Relaxed structures: In2GaP3

In In2GaP3, every P atom was replaced by N, As or Sb. Each began in the structure of In2GaP3, and the atoms and the lattice relaxed within its symmetry.

In2GaN3 (P3m1), relaxed in LDA (VASP):
{"group": "P3m1", "cell": {"a": 3.381, "c": 8.343}, "sites": [["Ga", "1a", 0, 0, 0.664], ["In", "1b", "1/3", "2/3", 0.9906], ["In", "1c", "2/3", "1/3", 0.3411], ["N", "1a", 0, 0, 0.4354], ["N", "1b", "1/3", "2/3", 0.7324], ["N", "1c", "2/3", "1/3", 0.0865]]}

In2GaAs3 (P3m1), relaxed in LDA (VASP):
{"group": "P3m1", "cell": {"a": 4.169, "c": 10.243}, "sites": [["As", "1a", 0, 0, 0.4294], ["As", "1b", "1/3", "2/3", 0.7378], ["As", "1c", "2/3", "1/3", 0.0846], ["Ga", "1a", 0, 0, 0.6665], ["In", "1b", "1/3", "2/3", 0.9932], ["In", "1c", "2/3", "1/3", 0.3385]]}

In2GaSb3 (P3m1), relaxed in LDA (VASP):
{"group": "P3m1", "cell": {"a": 4.474, "c": 10.983}, "sites": [["Ga", "1a", 0, 0, 0.6673], ["In", "1b", "1/3", "2/3", 0.9936], ["In", "1c", "2/3", "1/3", 0.3379], ["Sb", "1a", 0, 0, 0.428], ["Sb", "1b", "1/3", "2/3", 0.739], ["Sb", "1c", "2/3", "1/3", 0.0842]]}

In2GaAs3 (P3m1), held on the lattice of In2GaP3, relaxed in LDA (VASP):
{"group": "P3m1", "cell": {"a": 4.021, "c": 9.882}, "sites": [["As", "1a", 0, 0, 0.4309], ["As", "1b", "1/3", "2/3", 0.7361], ["As", "1c", "2/3", "1/3", 0.0847], ["Ga", "1a", 0, 0, 0.6685], ["In", "1b", "1/3", "2/3", 0.9915], ["In", "1c", "2/3", "1/3", 0.3383]]}
